Crystal record: Mg2ScTi3C2Sn2 (Fmmm)

Mg2ScTi3C2Sn2 was derived from MgSc2CSn (P4/mmm) by replacing 75% of the Sc by Ti in an ordered pattern.

Structure relaxed by r2SCAN in a DFT program. Relaxed separately: the hybrid HSE06, PBEsol and the machine-learned potential SevenNet-0.

Computing times, on virtual CPUs of a shared Intel Xeon server
Method | k-points | One run
r2SCAN | 7×7×7 | 2.5 min on 1 CPU
PBEsol | 7×7×7 | 89 s on 1 CPU
r2SCAN (second run) | 7×7×7 | 1.9 min on 1 CPU
HSE06 | 7×7×7 | 3.7 min on 8 CPUs
SevenNet-0 | n/a | under 1 s on 1 CPU
One run is the wall time to compute the 10-atom cell from scratch, at fixed geometry with those k-points, plus any analysis of its bands, orbitals and charges, which differs between methods.

The formation energy's elemental references include diamond-cubic C. HSE06 tends to make a metal's bands too wide and its moments too large, so a GGA is often nearer to measurement. The density of states is a broadened average over interpolated bands, and can be 20% or more from the value at the Fermi level itself.

The crystal is orthorhombic (Fmmm). Its primitive cell in extended XYZ format, in Å:
10
Lattice="4.383 0 4.3363 0 4.2651 4.3363 -4.383 0 4.3363" pbc="T T T"
C 0.057 0 2.168
C -0.057 0 6.504
Mg 0 0 0
Mg 0 0 4.336
Ti 0 2.133 2.168
Ti 0 2.133 6.504
Ti 2.191 0 2.168
Sc -2.191 0 2.168
Sn -2.191 2.133 4.336
Sn 2.191 2.133 4.336

At 0 K, r2SCAN finds no imaginary vibration at the zone centre, though SevenNet-0 finds it unstable, with imaginary vibration at the zone centre (down to 98i cm⁻¹). Its r2SCAN energy of mixing from MgSc2CSn and MgTi2CSn in the P4/mmm structure is +17 meV/atom.

Property | r2SCAN | HSE06 | PBEsol | SevenNet-0
Formation energy (eV/atom) | −0.510 | −0.469 | −0.463 | −0.534
Volume per atom (Å³) | 16.21 | 16.04 | 15.89 | 16.41
Bulk modulus (GPa) | n/a | n/a | 120 | 134
Density of states within 0.4 eV of E_F (states/eV per atom) | 0.63 | 0.48 | 0.66 | n/a
Shear modulus (GPa) | n/a | n/a | 82 | 47
Debye temperature from elasticity (K) | n/a | n/a | 519 | 401

It has no band gap in r2SCAN, and the states at the Fermi level are mainly Ti d. It has none in HSE06 either.